Relaxed structures: InAl5N6

One point defect at a time was put into InAl5N6: N vacancy (site 6 of 6); Al vacancy (site 4 of 5). The perfect cell has 36 atoms. Its lattice was held, and the atoms relaxed.

InAl5N6 (Cm), relaxed in r2SCAN (VASP):
{"group": "Cm", "cell": {"a": 11.629, "b": 3.166, "c": 7.533, "beta": 104.79}, "sites": [["Al", "2a", 0.0543, 0, 0.617], ["Al", "2a", 0.2268, 0.5, 0.9364], ["Al", "2a", 0.2807, 0.5, 0.5614], ["Al", "2a", 0.3854, 0, 0.2835], ["Al", "2a", 0.4429, 0, 0.8832], ["In", "2a", 0.109, 0, 0.221], ["N", "2a", 0.0954, 0.5, 0.0359], ["N", "2a", 0.1516, 0.5, 0.678], ["N", "2a", 0.2724, 0, 0.423], ["N", "2a", 0.3213, 0, 0.0179], ["N", "2a", 0.4276, 0.5, 0.7402], ["N", "2a", 0.4727, 0.5, 0.3625]]}

A neutral N vacancy (site 6 of 6) in InAl5N6 (Cm), 36-atom cell, spin-polarized, relaxed in r2SCAN (VASP):
35
Lattice="5.8143 -4.7494 -0.0188 5.8143 4.7494 -0.0188 -1.8993 0 7.2892" pbc="T T T"
N 9.52 -1.595 0.077
N 3.711 0 0.1
N 9.52 1.595 0.077
N 6.863 0 0.246
N 6.841 -3.232 0.268
N 6.841 3.232 0.268
In 6.669 -1.61 1.581
In 6.669 1.61 1.581
In 0.463 0 1.807
Al 3.992 -3.039 2.007
Al 3.869 0 2.027
Al 3.992 3.039 2.007
N 4.811 -1.491 2.634
N 4.811 1.491 2.634
N 8.243 -1.569 3.024
N 2.277 0 3.037
N 8.243 1.569 3.024
Al 8.036 0 4.039
Al 2.217 -1.579 4.062
Al 2.217 1.579 4.062
Al 5.282 -1.562 4.47
Al 5.282 1.562 4.47
Al -0.467 0 4.593
N 6.308 -3.148 4.923
N 6.328 0 4.915
N 6.308 3.148 4.923
N 9.422 0 5.314
N 3.581 -1.577 5.369
N 3.581 1.577 5.369
Al 3.496 -3.16 6.414
Al 3.481 0 6.424
Al 3.496 3.16 6.414
Al 0.835 -1.561 6.843
Al 6.672 0 6.802
Al 0.835 1.561 6.843

A neutral N vacancy (site 6 of 6) in InAl5N6 (Cm), 36-atom cell, spin-polarized, relaxed in PBEsol (VASP):
35
Lattice="5.8206 -4.7586 -0.0183 5.8206 4.7586 -0.0183 -1.9006 0 7.2948" pbc="T T T"
N 9.529 -1.595 0.078
N 3.717 0 0.101
N 9.529 1.595 0.078
N 6.851 -3.235 0.28
N 6.87 0 0.254
N 6.851 3.235 0.28
In 6.678 -1.608 1.586
In 6.678 1.608 1.586
In 0.494 0 1.791
Al 3.99 -3.069 2.004
Al 3.883 0 2.026
Al 3.99 3.069 2.004
N 4.82 -1.514 2.632
N 4.82 1.514 2.632
N 8.247 -1.569 3.027
N 2.288 0 3.036
N 8.247 1.569 3.027
Al 8.04 0 4.047
Al 2.217 -1.583 4.061
Al 2.217 1.583 4.061
Al 5.287 -1.57 4.476
Al 5.287 1.57 4.476
Al -0.474 0 4.585
N 6.312 -3.154 4.928
N 6.327 0 4.918
N 6.312 3.154 4.928
N 9.426 0 5.329
N 3.583 -1.582 5.376
N 3.583 1.582 5.376
Al 3.499 -3.167 6.424
Al 3.485 0 6.429
Al 3.499 3.167 6.424
Al 0.841 -1.565 6.848
Al 6.681 0 6.807
Al 0.841 1.565 6.848

A neutral Al vacancy (site 4 of 5) in InAl5N6 (Cm), 36-atom cell, spin-polarized, relaxed in r2SCAN (VASP):
35
Lattice="5.8143 -4.7494 -0.0188 5.8143 4.7494 -0.0188 -1.8993 0 7.2892" pbc="T T T"
N 3.701 -0.014 0.111
N 9.515 1.597 0.092
N 6.838 3.166 0.233
N 6.858 -3.182 0.26
N 6.858 0.016 0.26
In 6.756 -1.583 1.594
In 0.774 -0.031 1.613
In 6.589 1.614 1.594
Al 3.907 -3.128 2.034
Al 3.907 -0.038 2.034
N 4.843 -1.583 2.602
N 10.671 0.185 2.694
N 4.857 1.398 2.713
N 8.15 1.61 3.034
N 2.336 -0.027 3.053
N 8.075 -1.583 3.205
Al 2.195 -1.583 4.086
Al 8.05 0.053 4.077
Al 2.236 1.53 4.095
Al 5.302 -1.583 4.456
Al -0.534 -0.004 4.528
Al 5.281 1.587 4.509
N 6.305 -3.18 4.916
N 6.305 0.014 4.916
N 6.289 3.166 4.934
N 3.584 -1.583 5.372
N 9.408 0.029 5.371
N 3.594 1.554 5.39
Al 3.485 -3.151 6.432
Al 3.485 -0.016 6.432
Al 3.499 3.166 6.362
Al 0.852 -1.583 6.822
Al 6.652 0.047 6.791
Al 0.837 1.536 6.81
N 7.566 -1.583 7.071
